Relaxed structures: PbZnS2

In PbZnS2, every S atom was replaced by Se or Te. Each began in the structure of PbZnS2, and the atoms and the lattice relaxed within its symmetry.

PbZnS2 (P-6m2), unstable to distortion according to a learned potential, relaxed in rev-vdW-DF2 (Quantum ESPRESSO):
{"group": "P-6m2", "cell": {"a": 3.892, "c": 16.961}, "sites": [["Pb", "2g", 0, 0, 0.1196], ["S", "2h", "1/3", "2/3", 0.3864], ["S", "2i", "2/3", "1/3", 0.2063], ["Zn", "2i", "2/3", "1/3", 0.3718]]}

PbZnSe2 (P-6m2), held on the lattice of PbZnS2, relaxed in rev-vdW-DF2 (Quantum ESPRESSO):
{"group": "P-6m2", "cell": {"a": 3.892, "c": 16.943}, "sites": [["Pb", "2g", 0, 0, 0.1074], ["Se", "2h", "1/3", "2/3", 0.4], ["Se", "2i", "2/3", "1/3", 0.2044], ["Zn", "2i", "2/3", "1/3", 0.3584]]}
